Relaxed structures: Mo2B

Superlattices of Mo2B and Cr2B were built with (001) interfaces. Each has n planes of Mo and then n of Cr, and n was varied. Each stands free: its atoms and lattice relaxed, so the two kinds of layer share one in-plane lattice. The two pure crystals are given unstrained, in the same structure.

Mo2B (I4/mcm), unstable to distortion according to a learned potential, relaxed in r2SCAN+rVV10:
{"group": "I4/mcm", "cell": {"a": 5.528, "c": 4.742}, "sites": [["B", "4a", 0, 0, 0.25], ["Mo", "8h", 0.1696, 0.3304, 0.5]]}

CrMoB (P4/mbm), 1 + 1 superlattice, relaxed in PBEsol:
{"group": "P4/mbm", "cell": {"a": 5.292, "c": 4.529}, "sites": [["B", "4e", 0, 0, 0.2022], ["Cr", "4g", 0.1616, 0.6616, 0], ["Mo", "4h", 0.1731, 0.3269, 0.5]]}

CrMoB (P4/mbm), 1 + 1 superlattice, relaxed in r2SCAN+rVV10:
{"group": "P4/mbm", "cell": {"a": 5.308, "c": 4.541}, "sites": [["B", "4e", 0, 0, 0.2015], ["Cr", "4g", 0.1617, 0.6617, 0], ["Mo", "4h", 0.1733, 0.3267, 0.5]]}

CrMoB (P4/mbm), 1 + 1 superlattice, relaxed in HSE06:
{"group": "P4/mbm", "cell": {"a": 5.289, "c": 4.521}, "sites": [["B", "4e", 0, 0, 0.2026], ["Cr", "4g", 0.1627, 0.6627, 0], ["Mo", "4h", 0.1745, 0.3255, 0.5]]}

CrMoB (P4/nbm), 2 + 2 superlattice, relaxed in PBEsol:
{"group": "P4/nbm", "origin": 2, "cell": {"a": 5.299, "c": 9.035}, "sites": [["B", "2a", 0.25, 0.25, 0], ["B", "2b", 0.25, 0.25, 0.5], ["B", "4g", 0.25, 0.25, 0.2145], ["Cr", "8m", 0.0844, 0.5844, 0.1132], ["Mo", "8m", 0.079, 0.579, 0.6372]]}

CrMoB (P4/nbm), 2 + 2 superlattice, relaxed in r2SCAN+rVV10:
{"group": "P4/nbm", "origin": 2, "cell": {"a": 5.318, "c": 9.053}, "sites": [["B", "2a", 0.25, 0.25, 0], ["B", "2b", 0.25, 0.25, 0.5], ["B", "4g", 0.25, 0.25, 0.2142], ["Cr", "8m", 0.0836, 0.5836, 0.113], ["Mo", "8m", 0.0789, 0.5789, 0.6373]]}

CrMoB (P4/nbm), 2 + 2 superlattice, relaxed in HSE06:
{"group": "P4/nbm", "origin": 2, "cell": {"a": 5.302, "c": 9.007}, "sites": [["B", "2a", 0.25, 0.25, 0], ["B", "2b", 0.25, 0.25, 0.5], ["B", "4g", 0.25, 0.25, 0.2154], ["Cr", "8m", 0.0816, 0.5816, 0.1126], ["Mo", "8m", 0.0785, 0.5785, 0.6375]]}
